Relaxed structures: K2CaH3F

Biaxial strain was applied to K2CaH3F in the (001) plane. Positive strain is tensile. Indices refer to the conventional cell of the ordered crystal (Immm). On the tetragonal axes of the simpler crystal in which H and F aren't told apart, (001) is of the type {001}. The atoms and the rest of the lattice relaxed, so that the only stress is the imposed one.

K2CaH3F (Immm), relaxed in PBEsol (GPAW):
{"group": "Immm", "cell": {"a": 4.357, "b": 4.389, "c": 13.886}, "sites": [["Ca", "2a", 0, 0, 0], ["F", "2d", 0, 0.5, 0], ["H", "2b", 0, 0.5, 0.5], ["H", "4i", 0, 0, 0.1637], ["K", "4i", 0, 0, 0.3529]]}

K2CaH3F (Immm), relaxed in r2SCAN (our DFT code):
{"group": "Immm", "cell": {"a": 4.377, "b": 4.415, "c": 14.004}, "sites": [["Ca", "2a", 0, 0, 0], ["F", "2d", 0, 0.5, 0], ["H", "2b", 0, 0.5, 0.5], ["H", "4i", 0, 0, 0.1631], ["K", "4i", 0, 0, 0.3538]]}

K2CaH3F (Immm), relaxed in PBEsol+D4 (our DFT code):
{"group": "Immm", "cell": {"a": 4.331, "b": 4.368, "c": 13.829}, "sites": [["Ca", "2a", 0, 0, 0], ["F", "2d", 0, 0.5, 0], ["H", "2b", 0, 0.5, 0.5], ["H", "4i", 0, 0, 0.1638], ["K", "4i", 0, 0, 0.3527]]}

K2CaH3F (Immm), relaxed in LDA (CP2K):
{"group": "Immm", "cell": {"a": 4.223, "b": 4.379, "c": 13.241}, "sites": [["Ca", "2a", 0, 0, 0], ["F", "2d", 0, 0.5, 0], ["H", "2b", 0, 0.5, 0.5], ["H", "4i", 0, 0, 0.1654], ["K", "4i", 0, 0, 0.3538]]}

K2CaH3F (Immm), -1% biaxial strain in the (001) plane, relaxed in HSE06 (our DFT code):
{"group": "Immm", "cell": {"a": 4.363, "b": 4.38, "c": 14.154}, "sites": [["Ca", "2a", 0, 0, 0], ["F", "2d", 0, 0.5, 0], ["H", "2b", 0, 0.5, 0.5], ["H", "4i", 0, 0, 0.1627], ["K", "4i", 0, 0, 0.352]]}

K2CaH3F (Immm), -1% biaxial strain in the (001) plane, relaxed in PBEsol (GPAW):
{"group": "Immm", "cell": {"a": 4.313, "b": 4.345, "c": 13.958}, "sites": [["Ca", "2a", 0, 0, 0], ["F", "2d", 0, 0.5, 0], ["H", "2b", 0, 0.5, 0.5], ["H", "4i", 0, 0, 0.1634], ["K", "4i", 0, 0, 0.3524]]}

K2CaH3F (Immm), -1% biaxial strain in the (001) plane, relaxed in r2SCAN (our DFT code):
{"group": "Immm", "cell": {"a": 4.333, "b": 4.371, "c": 14.074}, "sites": [["Ca", "2a", 0, 0, 0], ["F", "2d", 0, 0.5, 0], ["H", "2b", 0, 0.5, 0.5], ["H", "4i", 0, 0, 0.1628], ["K", "4i", 0, 0, 0.3533]]}

K2CaH3F (Immm), -1% biaxial strain in the (001) plane, relaxed in PBEsol+D4 (our DFT code):
{"group": "Immm", "cell": {"a": 4.287, "b": 4.325, "c": 13.9}, "sites": [["Ca", "2a", 0, 0, 0], ["F", "2d", 0, 0.5, 0], ["H", "2b", 0, 0.5, 0.5], ["H", "4i", 0, 0, 0.1636], ["K", "4i", 0, 0, 0.3522]]}

K2CaH3F (Immm), -1% biaxial strain in the (001) plane, relaxed in LDA (CP2K):
{"group": "Immm", "cell": {"a": 4.181, "b": 4.335, "c": 13.312}, "sites": [["Ca", "2a", 0, 0, 0], ["F", "2d", 0, 0.5, 0], ["H", "2b", 0, 0.5, 0.5], ["H", "4i", 0, 0, 0.165], ["K", "4i", 0, 0, 0.3532]]}

K2CaH3F (Immm), -0.5% biaxial strain in the (001) plane, relaxed in HSE06 (our DFT code):
{"group": "Immm", "cell": {"a": 4.385, "b": 4.402, "c": 14.115}, "sites": [["Ca", "2a", 0, 0, 0], ["F", "2d", 0, 0.5, 0], ["H", "2b", 0, 0.5, 0.5], ["H", "4i", 0, 0, 0.1628], ["K", "4i", 0, 0, 0.3522]]}

K2CaH3F (Immm), -0.5% biaxial strain in the (001) plane, relaxed in PBEsol (GPAW):
{"group": "Immm", "cell": {"a": 4.335, "b": 4.367, "c": 13.922}, "sites": [["Ca", "2a", 0, 0, 0], ["F", "2d", 0, 0.5, 0], ["H", "2b", 0, 0.5, 0.5], ["H", "4i", 0, 0, 0.1636], ["K", "4i", 0, 0, 0.3526]]}

K2CaH3F (Immm), -0.5% biaxial strain in the (001) plane, relaxed in r2SCAN (our DFT code):
{"group": "Immm", "cell": {"a": 4.355, "b": 4.393, "c": 14.039}, "sites": [["Ca", "2a", 0, 0, 0], ["F", "2d", 0, 0.5, 0], ["H", "2b", 0, 0.5, 0.5], ["H", "4i", 0, 0, 0.1629], ["K", "4i", 0, 0, 0.3536]]}

K2CaH3F (Immm), -0.5% biaxial strain in the (001) plane, relaxed in PBEsol+D4 (our DFT code):
{"group": "Immm", "cell": {"a": 4.309, "b": 4.346, "c": 13.864}, "sites": [["Ca", "2a", 0, 0, 0], ["F", "2d", 0, 0.5, 0], ["H", "2b", 0, 0.5, 0.5], ["H", "4i", 0, 0, 0.1637], ["K", "4i", 0, 0, 0.3525]]}

K2CaH3F (Immm), -0.5% biaxial strain in the (001) plane, relaxed in LDA (CP2K):
{"group": "Immm", "cell": {"a": 4.202, "b": 4.357, "c": 13.276}, "sites": [["Ca", "2a", 0, 0, 0], ["F", "2d", 0, 0.5, 0], ["H", "2b", 0, 0.5, 0.5], ["H", "4i", 0, 0, 0.1652], ["K", "4i", 0, 0, 0.3535]]}

K2CaH3F (Immm), +0.5% biaxial strain in the (001) plane, relaxed in HSE06 (our DFT code):
{"group": "Immm", "cell": {"a": 4.429, "b": 4.446, "c": 14.038}, "sites": [["Ca", "2a", 0, 0, 0], ["F", "2d", 0, 0.5, 0], ["H", "2b", 0, 0.5, 0.5], ["H", "4i", 0, 0, 0.1631], ["K", "4i", 0, 0, 0.3527]]}

K2CaH3F (Immm), +0.5% biaxial strain in the (001) plane, relaxed in PBEsol (GPAW):
{"group": "Immm", "cell": {"a": 4.378, "b": 4.411, "c": 13.85}, "sites": [["Ca", "2a", 0, 0, 0], ["F", "2d", 0, 0.5, 0], ["H", "2b", 0, 0.5, 0.5], ["H", "4i", 0, 0, 0.1638], ["K", "4i", 0, 0, 0.3531]]}

K2CaH3F (Immm), +0.5% biaxial strain in the (001) plane, relaxed in r2SCAN (our DFT code):
{"group": "Immm", "cell": {"a": 4.399, "b": 4.438, "c": 13.969}, "sites": [["Ca", "2a", 0, 0, 0], ["F", "2d", 0, 0.5, 0], ["H", "2b", 0, 0.5, 0.5], ["H", "4i", 0, 0, 0.1632], ["K", "4i", 0, 0, 0.3541]]}

K2CaH3F (Immm), +0.5% biaxial strain in the (001) plane, relaxed in PBEsol+D4 (our DFT code):
{"group": "Immm", "cell": {"a": 4.352, "b": 4.39, "c": 13.795}, "sites": [["Ca", "2a", 0, 0, 0], ["F", "2d", 0, 0.5, 0], ["H", "2b", 0, 0.5, 0.5], ["H", "4i", 0, 0, 0.1639], ["K", "4i", 0, 0, 0.353]]}

K2CaH3F (Immm), +0.5% biaxial strain in the (001) plane, relaxed in LDA (CP2K):
{"group": "Immm", "cell": {"a": 4.244, "b": 4.401, "c": 13.206}, "sites": [["Ca", "2a", 0, 0, 0], ["F", "2d", 0, 0.5, 0], ["H", "2b", 0, 0.5, 0.5], ["H", "4i", 0, 0, 0.1655], ["K", "4i", 0, 0, 0.3541]]}

K2CaH3F (Immm), +1% biaxial strain in the (001) plane, relaxed in HSE06 (our DFT code):
{"group": "Immm", "cell": {"a": 4.451, "b": 4.469, "c": 14.0}, "sites": [["Ca", "2a", 0, 0, 0], ["F", "2d", 0, 0.5, 0], ["H", "2b", 0, 0.5, 0.5], ["H", "4i", 0, 0, 0.1632], ["K", "4i", 0, 0, 0.3529]]}

K2CaH3F (Immm), +1% biaxial strain in the (001) plane, relaxed in PBEsol (GPAW):
{"group": "Immm", "cell": {"a": 4.4, "b": 4.433, "c": 13.815}, "sites": [["Ca", "2a", 0, 0, 0], ["F", "2d", 0, 0.5, 0], ["H", "2b", 0, 0.5, 0.5], ["H", "4i", 0, 0, 0.164], ["K", "4i", 0, 0, 0.3534]]}

K2CaH3F (Immm), +1% biaxial strain in the (001) plane, relaxed in r2SCAN (our DFT code):
{"group": "Immm", "cell": {"a": 4.421, "b": 4.46, "c": 13.934}, "sites": [["Ca", "2a", 0, 0, 0], ["F", "2d", 0, 0.5, 0], ["H", "2b", 0, 0.5, 0.5], ["H", "4i", 0, 0, 0.1633], ["K", "4i", 0, 0, 0.3543]]}

K2CaH3F (Immm), +1% biaxial strain in the (001) plane, relaxed in PBEsol+D4 (our DFT code):
{"group": "Immm", "cell": {"a": 4.374, "b": 4.412, "c": 13.76}, "sites": [["Ca", "2a", 0, 0, 0], ["F", "2d", 0, 0.5, 0], ["H", "2b", 0, 0.5, 0.5], ["H", "4i", 0, 0, 0.1641], ["K", "4i", 0, 0, 0.3532]]}

K2CaH3F (Immm), +1% biaxial strain in the (001) plane, relaxed in LDA (CP2K):
{"group": "Immm", "cell": {"a": 4.266, "b": 4.423, "c": 13.172}, "sites": [["Ca", "2a", 0, 0, 0], ["F", "2d", 0, 0.5, 0], ["H", "2b", 0, 0.5, 0.5], ["H", "4i", 0, 0, 0.1657], ["K", "4i", 0, 0, 0.3544]]}

K2CaH3F (Immm), +1% biaxial strain in the (001) plane, other dimensions held, relaxed in HSE06 (our DFT code):
{"group": "Immm", "cell": {"a": 4.451, "b": 4.469, "c": 14.076}, "sites": [["Ca", "2a", 0, 0, 0], ["F", "2d", 0, 0.5, 0], ["H", "2b", 0, 0.5, 0.5], ["H", "4i", 0, 0, 0.1629], ["K", "4i", 0, 0, 0.3528]]}

K2CaH3F (Immm), +1% biaxial strain in the (001) plane, other dimensions held, relaxed in PBEsol (GPAW):
{"group": "Immm", "cell": {"a": 4.4, "b": 4.433, "c": 13.886}, "sites": [["Ca", "2a", 0, 0, 0], ["F", "2d", 0, 0.5, 0], ["H", "2b", 0, 0.5, 0.5], ["H", "4i", 0, 0, 0.1636], ["K", "4i", 0, 0, 0.3532]]}

K2CaH3F (Immm), +1% biaxial strain in the (001) plane, other dimensions held, relaxed in r2SCAN (our DFT code):
{"group": "Immm", "cell": {"a": 4.421, "b": 4.46, "c": 14.004}, "sites": [["Ca", "2a", 0, 0, 0], ["F", "2d", 0, 0.5, 0], ["H", "2b", 0, 0.5, 0.5], ["H", "4i", 0, 0, 0.163], ["K", "4i", 0, 0, 0.3542]]}

K2CaH3F (Immm), +1% biaxial strain in the (001) plane, other dimensions held, relaxed in PBEsol+D4 (our DFT code):
{"group": "Immm", "cell": {"a": 4.374, "b": 4.412, "c": 13.829}, "sites": [["Ca", "2a", 0, 0, 0], ["F", "2d", 0, 0.5, 0], ["H", "2b", 0, 0.5, 0.5], ["H", "4i", 0, 0, 0.1638], ["K", "4i", 0, 0, 0.3531]]}

K2CaH3F (Immm), +1% biaxial strain in the (001) plane, other dimensions held, relaxed in LDA (CP2K):
{"group": "Immm", "cell": {"a": 4.266, "b": 4.423, "c": 13.241}, "sites": [["Ca", "2a", 0, 0, 0], ["F", "2d", 0, 0.5, 0], ["H", "2b", 0, 0.5, 0.5], ["H", "4i", 0, 0, 0.1653], ["K", "4i", 0, 0, 0.3543]]}
